Relaxed structures: WSe2

In strained WSe2, one Se atom in 16 was replaced by Cl or As. All runs used one cell of 24 atoms, in which the atoms and the lattice normal to the strained plane relaxed.

WSe2 (P63/mmc), under +4.5% of biaxial strain in the (0001) plane, relaxed in PBE+D3(BJ) (VASP):
{"group": "P6_3/mmc", "cell": {"a": 3.428, "c": 12.578}, "sites": [["Se", "4f", "1/3", "2/3", 0.6201], ["W", "2c", "1/3", "2/3", 0.25]]}

Cl substituting for Se in WSe2 (P63/mmc), under +4.5% of biaxial strain in the (0001) plane, 1 in 16, spin-polarized, relaxed in PBE+D3(BJ) (VASP):
{"group": "P3m1", "cell": {"a": 6.856, "c": 12.522}, "sites": [["Cl", "1a", 0, 0, 0.6242], ["Se", "1a", 0, 0, 0.8799], ["Se", "1b", "1/3", "2/3", 0.12], ["Se", "1b", "1/3", "2/3", 0.3802], ["Se", "3d", 0.0001, 0.5001, 0.6198], ["Se", "3d", 0.3329, 0.1665, 0.3803], ["Se", "3d", 0.3334, 0.1667, 0.12], ["Se", "3d", 0.5022, 0.0043, 0.8789], ["W", "1a", 0, 0, 0.25], ["W", "1b", "1/3", "2/3", 0.75], ["W", "3d", 0.331, 0.1655, 0.7494], ["W", "3d", 0.5, 0, 0.2502]]}

As substituting for Se in WSe2 (P63/mmc), under +4.5% of biaxial strain in the (0001) plane, 1 in 16, spin-polarized, relaxed in PBE+D3(BJ) (VASP):
{"group": "P3m1", "cell": {"a": 6.856, "c": 12.427}, "sites": [["As", "1a", 0, 0, 0.6155], ["Se", "1a", 0, 0, 0.8812], ["Se", "1b", "1/3", "2/3", 0.1195], ["Se", "1b", "1/3", "2/3", 0.3818], ["Se", "3d", 0.0012, 0.5006, 0.8806], ["Se", "3d", 0.3321, 0.166, 0.3821], ["Se", "3d", 0.3336, 0.1668, 0.1192], ["Se", "3d", 0.5005, 0.0009, 0.6186], ["W", "1a", 0, 0, 0.2501], ["W", "1b", "1/3", "2/3", 0.7495], ["W", "3d", 0.331, 0.1655, 0.7496], ["W", "3d", 0.5002, 0.0003, 0.2506]]}
